Relaxed structures: Ir3Rh

Films of Ir3Rh with (100) faces were cut to different thicknesses. Each has the bulk's composition, and bare surfaces. The in-plane lattice was held at the bulk's, and all atoms relaxed.

Ir3Rh (I4/mmm), relaxed in PBEsol (VASP):
{"group": "I4/mmm", "cell": {"a": 3.818, "c": 7.641}, "sites": [["Ir", "2b", 0, 0, 0.5], ["Ir", "4d", 0, 0.5, 0.25], ["Rh", "2a", 0, 0, 0]]}

The (100) surface of Ir3Rh (I4/mmm), 3.8 Å film, relaxed in PBEsol (VASP):
8
Lattice="3.8178 0 0 0 7.6405 0 0 0 14.9087" pbc="T T F"
Rh 1.909 3.82 6.439
Ir 0 1.789 6.604
Ir 0 5.851 6.604
Ir 1.909 0 6.726
Ir 0 3.82 8.182
Ir 1.909 2.031 8.305
Ir 1.909 5.609 8.305
Rh 0 0 8.47

The (100) surface of Ir3Rh (I4/mmm), 5.7 Å film, relaxed in PBEsol (VASP):
12
Lattice="3.8178 0 0 0 7.6405 0 0 0 16.8173" pbc="T T F"
Ir 1.909 0 6.593
Ir 0 1.882 6.59
Rh 1.909 3.82 6.559
Ir 0 5.758 6.59
Rh 0 0 8.409
Ir 1.909 1.929 8.409
Ir 0 3.82 8.409
Ir 1.909 5.711 8.409
Ir 1.909 0 10.225
Ir 0 1.882 10.227
Ir 0 5.758 10.227
Rh 1.909 3.82 10.259

The (100) surface of Ir3Rh (I4/mmm), 7.6 Å film, relaxed in PBEsol (VASP):
16
Lattice="3.8178 0 0 0 7.6405 0 0 0 18.726" pbc="T T F"
Rh 1.909 3.82 6.536
Ir 1.909 0 6.589
Ir 0 1.865 6.584
Ir 0 5.775 6.584
Rh 0 0 8.431
Ir 1.909 1.914 8.387
Ir 0 3.82 8.355
Ir 1.909 5.726 8.387
Ir 0 1.906 10.339
Rh 1.909 3.82 10.295
Ir 0 5.734 10.339
Ir 1.909 0 10.371
Ir 1.909 1.955 12.142
Ir 0 3.82 12.137
Ir 1.909 5.685 12.142
Rh 0 0 12.19
